Magnetic moments of GdAu2Ga2 (P4/nmm)

The starting structure is that of CeAu2Al2 (P4/nmm), with Ce replaced by Gd, and Al replaced by Ga.

Method
VASP relaxed the atoms and the lattice in PBE+U, with PBE PAW potentials (Ga_d, Gd, Au), a 520 eV cutoff, Gaussian smearing of 0.1 eV, U = 6 eV on Gd f and 6×6×1 k-points along the computed cell's own vectors. The spins are collinear and spin–orbit coupling is left out, so no moment has an orbital part. An atom's moment is the part within a sphere round it, so the atoms' moments needn't add up to the cell's. In a test, a search of spin orders like the one below ended with antiparallel spins for three in four known antiferromagnets, and with parallel ones for seven in eight ferromagnets.

Computing times, on virtual CPUs of a shared server
Method | k-points | Work | Runs | Total CPU time
PBE+U (VASP) | 6×6×1 | 1 cell of 20 atoms, relaxed | 11 | 12 h
A total includes any relaxation, mostly from another method's geometry, and further runs for band edges, spin states, other properties or references, whose cells and meshes can differ.

The PBE+U formation energy is against the pure elements, each relaxed by the same method, and has no fitted corrections. In a test on known compounds, such values lay typically 0.05 eV per atom from measured enthalpies, and over 0.18 in one case of ten. It doesn't show whether the crystal is stable against other compounds.

Structure
The crystal is tetragonal (P4/nmm). Its 20-atom cell in fractional coordinates:
a, b, c = 4.32, 4.32, 21.849 Å; α, β, γ = 90°, 90°, 90°
Ga 0 0 0.25
Ga 0.5 0.5 0.25
Ga 0 0.5 0.4327
Ga 0.5 0 0.0673
Ga 0 0 0.75
Ga 0.5 0.5 0.75
Ga 0 0.5 0.9327
Ga 0.5 0 0.5673
Gd 0 0.5 0.1218
Gd 0.5 0 0.3782
Gd 0 0.5 0.6218
Gd 0.5 0 0.8782
Au 0 0 0
Au 0.5 0.5 0
Au 0 0.5 0.3186
Au 0.5 0 0.1814
Au 0 0 0.5
Au 0.5 0.5 0.5
Au 0 0.5 0.8186
Au 0.5 0 0.6814

Spin moments in μB, in the same order of atoms:
PBE+U: 0.00 0.00 0.00 0.00 0.00 0.00 0.00 0.00 6.96 −6.96 −6.96 6.96 0.00 0.00 0.00 0.00 0.00 0.00 0.00 0.00

Results
Property | Method and value
Net spin moment of the 20-atom cell | PBE+U gives 0.00 μB
Formation energy | PBE+U gives −0.608 eV/atom
Volume | PBE+U gives 20.38 Å³ per atom

In PBE+U the state given has antiparallel spins that cancel, and no gap or one of under 0.1 eV. Its spins started with sizes of 7 μB on Gd. The cell was doubled to hold this order. The crystal was first relaxed from a start with parallel spins, and two other patterns of signs were then tried at that geometry. The lower lay 8 meV per atom of Gd below the first state, so it was relaxed in its turn and is the one given. The first had parallel spins, with a net moment of 29.01 μB for this cell. So small a difference leaves the true order open. The relaxation kept the symmetry of the atoms and their starting spins. Any distortions of under 0.02 Å were then averaged out.